Relaxed structures: Mg4LaCd

In Mg4LaCd, every Mg atom was replaced by Zn, In or Hg. Each began in the structure of Mg4LaCd, and the atoms and the lattice relaxed within its symmetry.

Mg4LaCd (P4/mmm), relaxed in r2SCAN (our DFT code):
{"group": "P4/mmm", "cell": {"a": 3.539, "c": 11.813}, "sites": [["Cd", "1d", 0.5, 0.5, 0.5], ["La", "1a", 0, 0, 0], ["Mg", "2g", 0, 0, 0.3576], ["Mg", "2h", 0.5, 0.5, 0.2043]]}

Mg4LaCd (P4/mmm), relaxed in PBEsol (our DFT code):
{"group": "P4/mmm", "cell": {"a": 3.494, "c": 11.813}, "sites": [["Cd", "1d", 0.5, 0.5, 0.5], ["La", "1a", 0, 0, 0], ["Mg", "2g", 0, 0, 0.3575], ["Mg", "2h", 0.5, 0.5, 0.2008]]}

Mg4LaCd (P4/mmm), relaxed in OFR2 (VASP):
{"group": "P4/mmm", "cell": {"a": 3.499, "c": 11.698}, "sites": [["Cd", "1d", 0.5, 0.5, 0.5], ["La", "1a", 0, 0, 0], ["Mg", "2g", 0, 0, 0.3572], ["Mg", "2h", 0.5, 0.5, 0.2037]]}

Mg4LaCd (P4/mmm), relaxed in HSE06 (our DFT code):
{"group": "P4/mmm", "cell": {"a": 3.607, "c": 11.589}, "sites": [["Cd", "1d", 0.5, 0.5, 0.5], ["La", "1a", 0, 0, 0], ["Mg", "2g", 0, 0, 0.3572], ["Mg", "2h", 0.5, 0.5, 0.2035]]}

Zn4LaCd (P4/mmm), unstable to distortion according to a learned potential, relaxed in PBEsol (our DFT code):
{"group": "P4/mmm", "cell": {"a": 3.29, "c": 10.296}, "sites": [["Cd", "1d", 0.5, 0.5, 0.5], ["La", "1a", 0, 0, 0], ["Zn", "2g", 0, 0, 0.3314], ["Zn", "2h", 0.5, 0.5, 0.213]]}

Zn4LaCd (P4/mmm), unstable to distortion according to a learned potential, relaxed in OFR2 (VASP):
{"group": "P4/mmm", "cell": {"a": 3.29, "c": 10.281}, "sites": [["Cd", "1d", 0.5, 0.5, 0.5], ["La", "1a", 0, 0, 0], ["Zn", "2g", 0, 0, 0.3303], ["Zn", "2h", 0.5, 0.5, 0.2131]]}

Zn4LaCd (P4/mmm), unstable to distortion according to a learned potential, relaxed in HSE06 (our DFT code):
{"group": "P4/mmm", "cell": {"a": 3.362, "c": 10.583}, "sites": [["Cd", "1d", 0.5, 0.5, 0.5], ["La", "1a", 0, 0, 0], ["Zn", "2g", 0, 0, 0.3337], ["Zn", "2h", 0.5, 0.5, 0.2092]]}

In4LaCd (P4/mmm), relaxed in PBEsol (our DFT code):
{"group": "P4/mmm", "cell": {"a": 3.899, "c": 10.121}, "sites": [["Cd", "1d", 0.5, 0.5, 0.5], ["In", "2g", 0, 0, 0.3481], ["In", "2h", 0.5, 0.5, 0.2007], ["La", "1a", 0, 0, 0]]}

In4LaCd (P4/mmm), relaxed in OFR2 (VASP):
{"group": "P4/mmm", "cell": {"a": 3.924, "c": 10.092}, "sites": [["Cd", "1d", 0.5, 0.5, 0.5], ["In", "2g", 0, 0, 0.3485], ["In", "2h", 0.5, 0.5, 0.2029], ["La", "1a", 0, 0, 0]]}

In4LaCd (P4/mmm), relaxed in HSE06 (our DFT code):
{"group": "P4/mmm", "cell": {"a": 3.981, "c": 10.194}, "sites": [["Cd", "1d", 0.5, 0.5, 0.5], ["In", "2g", 0, 0, 0.3475], ["In", "2h", 0.5, 0.5, 0.2031], ["La", "1a", 0, 0, 0]]}

Hg4LaCd (P4/mmm), relaxed in PBEsol (our DFT code):
{"group": "P4/mmm", "cell": {"a": 3.772, "c": 10.075}, "sites": [["Cd", "1d", 0.5, 0.5, 0.5], ["Hg", "2g", 0, 0, 0.3458], ["Hg", "2h", 0.5, 0.5, 0.1928], ["La", "1a", 0, 0, 0]]}

Hg4LaCd (P4/mmm), relaxed in OFR2 (VASP):
{"group": "P4/mmm", "cell": {"a": 3.809, "c": 10.059}, "sites": [["Cd", "1d", 0.5, 0.5, 0.5], ["Hg", "2g", 0, 0, 0.3454], ["Hg", "2h", 0.5, 0.5, 0.1911], ["La", "1a", 0, 0, 0]]}

Hg4LaCd (P4/mmm), relaxed in HSE06 (our DFT code):
{"group": "P4/mmm", "cell": {"a": 3.853, "c": 10.222}, "sites": [["Cd", "1d", 0.5, 0.5, 0.5], ["Hg", "2g", 0, 0, 0.3453], ["Hg", "2h", 0.5, 0.5, 0.1913], ["La", "1a", 0, 0, 0]]}

Hg4LaCd (P4/mmm), held on the lattice of Mg4LaCd, relaxed in r2SCAN (our DFT code):
{"group": "P4/mmm", "cell": {"a": 3.539, "c": 11.813}, "sites": [["Cd", "1d", 0.5, 0.5, 0.5], ["Hg", "2g", 0, 0, 0.3441], ["Hg", "2h", 0.5, 0.5, 0.1858], ["La", "1a", 0, 0, 0]]}

Hg4LaCd (P4/mmm), held on the lattice of Mg4LaCd, relaxed in PBEsol (our DFT code):
{"group": "P4/mmm", "cell": {"a": 3.495, "c": 11.807}, "sites": [["Cd", "1d", 0.5, 0.5, 0.5], ["Hg", "2g", 0, 0, 0.3431], ["Hg", "2h", 0.5, 0.5, 0.1856], ["La", "1a", 0, 0, 0]]}

Hg4LaCd (P4/mmm), held on the lattice of Mg4LaCd, relaxed in OFR2 (VASP):
{"group": "P4/mmm", "cell": {"a": 3.5, "c": 11.69}, "sites": [["Cd", "1d", 0.5, 0.5, 0.5], ["Hg", "2g", 0, 0, 0.3436], ["Hg", "2h", 0.5, 0.5, 0.1851], ["La", "1a", 0, 0, 0]]}

Hg4LaCd (P4/mmm), held on the lattice of Mg4LaCd, relaxed in HSE06 (our DFT code):
{"group": "P4/mmm", "cell": {"a": 3.607, "c": 11.588}, "sites": [["Cd", "1d", 0.5, 0.5, 0.5], ["Hg", "2g", 0, 0, 0.3426], ["Hg", "2h", 0.5, 0.5, 0.1869], ["La", "1a", 0, 0, 0]]}
